Relaxed structures: PbI2

Sheets with different numbers of (0001) layers were taken from layered PbI2, stacked as in the bulk. Each sheet stands free in vacuum, and its atoms and in-plane lattice relaxed.

PbI2 (R-3m), relaxed in PBE+D3(BJ) (Quantum ESPRESSO):
{"group": "R-3m", "cell": {"a": 4.544, "c": 41.92}, "sites": [["I", "6c", 0, 0, 0.1214], ["I", "6c", 0, 0, 0.2881], ["Pb", "3a", 0, 0, 0], ["Pb", "3b", 0, 0, 0.5]]}

A sheet of PbI2 (R-3m), 3 layers, relaxed in PBE+D3(BJ) (Quantum ESPRESSO):
9
Lattice="4.5354 0 0 -2.2677 3.9278 0 0 0 30.8034" pbc="T T F"
I 2.268 1.309 6.46
Pb 0 0 8.373
I 0 2.619 10.279
I 0 0 13.499
Pb 2.268 1.309 15.402
I 0 2.619 17.305
I 0 0 20.524
Pb 0 2.619 22.43
I 2.268 1.309 24.343
